Relaxed structures: ZrGeSi4N8

A uniaxial stress strained ZrGeSi4N8 along [001]. Positive strain is tensile. Indices refer to the conventional cell of the ordered crystal (Pm). The atoms and the rest of the lattice relaxed, so that the only stress is the imposed one.

ZrGeSi4N8 (Pm), +1% uniaxial strain along [001], relaxed in PBE:
{"group": "Pm", "cell": {"a": 7.921, "b": 3.029, "c": 8.038, "beta": 118.73}, "sites": [["Ge", "1b", 0.406, 0.5, 0.1721], ["N", "1a", 0.3025, 0, 0.647], ["N", "1a", 0.3296, 0, 0.0132], ["N", "1a", 0.7124, 0, 0.6498], ["N", "1a", 0.9698, 0, 0.3078], ["N", "1b", 0.0306, 0.5, 0.7046], ["N", "1b", 0.2896, 0.5, 0.3322], ["N", "1b", 0.6741, 0.5, 0.3371], ["N", "1b", 0.6941, 0.5, 0.0079], ["Si", "1a", 0.1647, 0, 0.7617], ["Si", "1a", 0.2202, 0, 0.4035], ["Si", "1b", 0.7763, 0.5, 0.585], ["Si", "1b", 0.8361, 0.5, 0.249], ["Zr", "1a", 0.5938, 0, 0.8292]]}

ZrGeSi4N8 (Pm), +2% uniaxial strain along [001], relaxed in PBE:
{"group": "Pm", "cell": {"a": 7.917, "b": 3.027, "c": 8.111, "beta": 119.16}, "sites": [["Ge", "1b", 0.7691, 0.5, 0.1715], ["N", "1a", 0.3401, 0, 0.3098], ["N", "1a", 0.3435, 0, 0.6489], ["N", "1a", 0.6882, 0, 0.0133], ["N", "1a", 0.9354, 0, 0.6482], ["N", "1b", 0.0441, 0.5, 0.334], ["N", "1b", 0.3138, 0.5, 0.0085], ["N", "1b", 0.6634, 0.5, 0.3358], ["N", "1b", 0.6705, 0.5, 0.7017], ["Si", "1a", 0.1845, 0, 0.4058], ["Si", "1a", 0.5952, 0, 0.761], ["Si", "1b", 0.4145, 0.5, 0.2495], ["Si", "1b", 0.8068, 0.5, 0.5826], ["Zr", "1a", 0.2308, 0, 0.8294]]}

ZrGeSi4N8 (Pm), +3% uniaxial strain along [001], relaxed in PBE:
{"group": "Pm", "cell": {"a": 7.912, "b": 3.025, "c": 8.091, "beta": 118.39}, "sites": [["Ge", "1b", 0.772, 0.5, 0.1708], ["N", "1a", 0.3422, 0, 0.3116], ["N", "1a", 0.3425, 0, 0.6506], ["N", "1a", 0.6924, 0, 0.0131], ["N", "1a", 0.9337, 0, 0.6468], ["N", "1b", 0.0454, 0.5, 0.3355], ["N", "1b", 0.3138, 0.5, 0.0091], ["N", "1b", 0.6639, 0.5, 0.3347], ["N", "1b", 0.6673, 0.5, 0.6991], ["Si", "1a", 0.1855, 0, 0.408], ["Si", "1a", 0.5935, 0, 0.7605], ["Si", "1b", 0.4161, 0.5, 0.25], ["Si", "1b", 0.8051, 0.5, 0.5803], ["Zr", "1a", 0.2266, 0, 0.8298]]}

ZrGeSi4N8 (Pm), +3% uniaxial strain along [001], other dimensions held, relaxed in PBE:
{"group": "Pm", "cell": {"a": 7.978, "b": 3.031, "c": 8.197, "beta": 118.93}, "sites": [["Ge", "1b", 0.4026, 0.5, 0.1726], ["N", "1a", 0.3055, 0, 0.6496], ["N", "1a", 0.3249, 0, 0.0139], ["N", "1a", 0.7129, 0, 0.6476], ["N", "1a", 0.9694, 0, 0.3091], ["N", "1b", 0.0312, 0.5, 0.7021], ["N", "1b", 0.2902, 0.5, 0.3357], ["N", "1b", 0.6729, 0.5, 0.3355], ["N", "1b", 0.695, 0.5, 0.0075], ["Si", "1a", 0.1663, 0, 0.762], ["Si", "1a", 0.2207, 0, 0.4071], ["Si", "1b", 0.7764, 0.5, 0.5815], ["Si", "1b", 0.8339, 0.5, 0.2475], ["Zr", "1a", 0.5982, 0, 0.8284]]}
